Crystal record: PbCuOF (P4/nmm)

PbCuOF was modelled from BaCuOF (P4/nmm; itself made from BaCuSF by substitution) by replacing Ba by Pb.

How was it computed?
Structure relaxed by PBE in the program GPAW. Also run on that structure: PBE+U (Quantum ESPRESSO; U = 5.5 eV on Cu 3d with ortho-atomic projectors). Relaxed separately: the machine-learned potential SevenNet-0.

Computing times, on virtual CPUs of a shared server
Method | k-points | One run
PBE (GPAW) | 7×7×3 | 2.3 min on 2 CPUs
PBE+U (Quantum ESPRESSO) | 7×7×3 | not given
SevenNet-0 | n/a | under 1 s on 1 CPU
One run is the wall time to compute the 8-atom cell from scratch, at fixed geometry with those k-points, plus any analysis of its bands, orbitals and charges, which differs between methods.

A machine-learned potential finds that this structure, once disturbed, distorts and gains at least 118 meV per atom. Spin-orbit coupling is left out of the properties listed below, though the crystal holds Pb. In PBE, the conduction edge lies off the points of symmetry and was only roughly located, which at times puts the electron mass 10% or more off.

Where are the atoms?
The crystal is tetragonal (P4/nmm). Its primitive cell in extended XYZ format, in Å:
8
Lattice="3.8143 0 0 0 3.8143 0 0 0 7.9379" pbc="T T T"
O 0 1.907 2.916
O 1.907 0 5.022
F 1.907 1.907 0
F 0 0 0
Cu 1.907 1.907 3.969
Cu 0 0 3.969
Pb 0 1.907 6.312
Pb 1.907 0 1.626

Cu has 4 O at 2.18 Å; Pb has 4 F at 2.51 Å.

What does the calculation predict?
Property | Method and value
Band gap (eV) | PBE gives 0.40, PBE+U gives 0.86
Formation energy (eV/atom) | PBE gives −0.992, SevenNet-0 gives −1.053
Volume per atom (Å³) | PBE gives 14.44, SevenNet-0 gives 14.43
Harmonic-mean electron mass (m_e) | PBE gives 0.458
Harmonic-mean hole mass (m_e) | PBE gives 2.87

In PBE the gap is indirect; the valence edge is mainly Cu d and O p.

What is known of its stability?
At 0 K, SevenNet-0 finds it unstable, with imaginary vibration at the zone centre (down to 105i cm⁻¹).